Computed properties of BaZrCo2Zn8 (P-6m2)

The starting structure is that of LaNiZn4 (P-6m2), with Ni replaced by Co and La replaced by equal parts of Ba and Zr in one ordered arrangement.

How was it computed?
VASP relaxed the cell in PBE, with PBE PAW potentials (Co, Zn, Zr_sv, Ba_sv_GW), a 520 eV cutoff, Gaussian smearing of 0.1 eV.

Computing times, on virtual CPUs of a shared server
Method | k-points | One run
PBE (VASP) | 7×7×4 | 1.9 min on 16 CPUs
One run is the wall time to compute the 12-atom cell from scratch, at fixed geometry with those k-points, plus any analysis of its bands, orbitals and charges, which differs between methods.

The density of states is a broadened average over interpolated bands, and can be 20% or more from the value at the Fermi level itself. The spins were started parallel.

Where are the atoms?
data_BaZrCo2Zn8
_symmetry_space_group_name_H-M 'P-6m2'
_symmetry_Int_Tables_number 187
_cell_length_a 5.213
_cell_length_b 5.213
_cell_length_c 8.55
_cell_angle_alpha 90
_cell_angle_beta 90
_cell_angle_gamma 120
loop_
_atom_site_label
_atom_site_fract_x
_atom_site_fract_y
_atom_site_fract_z
Co1 0 0 0
Co2 0 0 0.5
Zn1 0.3333 0.6667 0
Zn2 0.1625 0.325 0.2571
Zn3 0.3333 0.6667 0.5
Zr1 0.6667 0.3333 0.5
Ba1 0.6667 0.3333 0

What does the calculation predict?
Method | Formation energy (eV/atom) | Spin moment per atom (μB) | Volume per atom (Å³) | Density of states within 0.4 eV of E_F (states/eV per atom)
PBE | −0.044 | 0.16 | 16.77 | 0.75

It has no band gap in PBE.